Relaxed structures: Sr2ScTaO6

A uniaxial stress strained Sr2ScTaO6 along [001]. Positive strain is tensile. Indices refer to the conventional cell of the ordered crystal (P4/mmm). The atoms and the rest of the lattice relaxed, so that the only stress is the imposed one.

Sr2ScTaO6 (P4/mmm), +0.5% uniaxial strain along [001], relaxed in r2SCAN (VASP):
{"group": "P4/mmm", "cell": {"a": 4.041, "c": 8.215}, "sites": [["O", "2e", 0, 0.5, 0.5], ["O", "2f", 0, 0.5, 0], ["O", "2g", 0, 0, 0.263], ["Sc", "1a", 0, 0, 0], ["Sr", "2h", 0.5, 0.5, 0.2204], ["Ta", "1b", 0, 0, 0.5]]}

Sr2ScTaO6 (P4/mmm), +0.5% uniaxial strain along [001], relaxed in PBEsol (Quantum ESPRESSO):
{"group": "P4/mmm", "cell": {"a": 4.019, "c": 8.169}, "sites": [["O", "2e", 0, 0.5, 0.5], ["O", "2f", 0, 0.5, 0], ["O", "2g", 0, 0, 0.2615], ["Sc", "1a", 0, 0, 0], ["Sr", "2h", 0.5, 0.5, 0.2191], ["Ta", "1b", 0, 0, 0.5]]}

Sr2ScTaO6 (P4/mmm), +1% uniaxial strain along [001], relaxed in r2SCAN (VASP):
{"group": "P4/mmm", "cell": {"a": 4.038, "c": 8.256}, "sites": [["O", "2e", 0, 0.5, 0.5], ["O", "2f", 0, 0.5, 0], ["O", "2g", 0, 0, 0.2634], ["Sc", "1a", 0, 0, 0], ["Sr", "2h", 0.5, 0.5, 0.2202], ["Ta", "1b", 0, 0, 0.5]]}

Sr2ScTaO6 (P4/mmm), +1% uniaxial strain along [001], relaxed in PBEsol (Quantum ESPRESSO):
{"group": "P4/mmm", "cell": {"a": 4.016, "c": 8.209}, "sites": [["O", "2e", 0, 0.5, 0.5], ["O", "2f", 0, 0.5, 0], ["O", "2g", 0, 0, 0.262], ["Sc", "1a", 0, 0, 0], ["Sr", "2h", 0.5, 0.5, 0.2189], ["Ta", "1b", 0, 0, 0.5]]}

Sr2ScTaO6 (P4/mmm), +1.5% uniaxial strain along [001], relaxed in r2SCAN (VASP):
{"group": "P4/mmm", "cell": {"a": 4.035, "c": 8.297}, "sites": [["O", "2e", 0, 0.5, 0.5], ["O", "2f", 0, 0.5, 0], ["O", "2g", 0, 0, 0.2639], ["Sc", "1a", 0, 0, 0], ["Sr", "2h", 0.5, 0.5, 0.2201], ["Ta", "1b", 0, 0, 0.5]]}

Sr2ScTaO6 (P4/mmm), +1.5% uniaxial strain along [001], relaxed in PBEsol (Quantum ESPRESSO):
{"group": "P4/mmm", "cell": {"a": 4.013, "c": 8.25}, "sites": [["O", "2e", 0, 0.5, 0.5], ["O", "2f", 0, 0.5, 0], ["O", "2g", 0, 0, 0.2624], ["Sc", "1a", 0, 0, 0], ["Sr", "2h", 0.5, 0.5, 0.2187], ["Ta", "1b", 0, 0, 0.5]]}

Sr2ScTaO6 (P4/mmm), +1.5% uniaxial strain along [001], other dimensions held, relaxed in r2SCAN (VASP):
{"group": "P4/mmm", "cell": {"a": 4.045, "c": 8.297}, "sites": [["O", "2e", 0, 0.5, 0.5], ["O", "2f", 0, 0.5, 0], ["O", "2g", 0, 0, 0.264], ["Sc", "1a", 0, 0, 0], ["Sr", "2h", 0.5, 0.5, 0.2201], ["Ta", "1b", 0, 0, 0.5]]}

Sr2ScTaO6 (P4/mmm), +1.5% uniaxial strain along [001], other dimensions held, relaxed in PBEsol (Quantum ESPRESSO):
{"group": "P4/mmm", "cell": {"a": 4.023, "c": 8.25}, "sites": [["O", "2e", 0, 0.5, 0.5], ["O", "2f", 0, 0.5, 0], ["O", "2g", 0, 0, 0.2625], ["Sc", "1a", 0, 0, 0], ["Sr", "2h", 0.5, 0.5, 0.2187], ["Ta", "1b", 0, 0, 0.5]]}
